RhCo11 (Pmm2)

The starting structure is that of Co (P6_3/mmc), with 1/12 of the Co replaced by Rh in one ordered arrangement.

The geometry is from PBEsol (VASP, 450 eV cutoff) under symmetry constraints. Values from the machine-learned potential MACE-MPA-0 follow a separate relaxation.

Computing times, on virtual CPUs of a shared Intel Xeon server
Method | k-points | One run
PBEsol (VASP) | 12×3×7 | 3.1 min on 8 CPUs
MACE-MPA-0 | n/a | under 1 s on 1 CPU
One run is the wall time to compute the 12-atom cell from scratch, at fixed geometry with those k-points, plus any analysis of its bands, orbitals and charges, which differs between methods.

The density of states is a broadened average over interpolated bands, and can be 20% or more from the value at the Fermi level itself. The spins were started parallel, and another order may lie lower.

Property | PBEsol | MACE-MPA-0
Formation energy (eV/atom) | 0.024 | 0.020
Spin moment per atom (μB) | 1.50 | n/a
Volume per atom (Å³) | 10.68 | 11.26
Bulk modulus (GPa) | n/a | 202
Density of states within 0.4 eV of E_F (states/eV per atom) | 1.06 | n/a

It has no band gap in PBEsol, and the states at the Fermi level are mainly Co d. In Quantum ESPRESSO, PBEsol gives a density of states within 0.4 eV of E_F of 0.96 states/eV per atom.

At 0 K, MACE-MPA-0 finds no imaginary vibration at the zone centre. In PBEsol it is unstable against its elements.

data_RhCo11
_symmetry_space_group_name_H-M 'Pmm2'
_symmetry_Int_Tables_number 25
_cell_length_a 2.495
_cell_length_b 11.979
_cell_length_c 4.288
_cell_angle_alpha 90
_cell_angle_beta 90
_cell_angle_gamma 90
loop_
_atom_site_label
_atom_site_fract_x
_atom_site_fract_y
_atom_site_fract_z
Co1 0.5 0 0.6684
Co2 0 0.1707 0.8281
Co3 0.5 0.3357 0.6681
Co4 0 0.5 0.8321
Co5 0.5 0.1734 0.3353
Co6 0 0.3358 0.1664
Co7 0.5 0.5 0.3327
Rh1 0 0 0.1711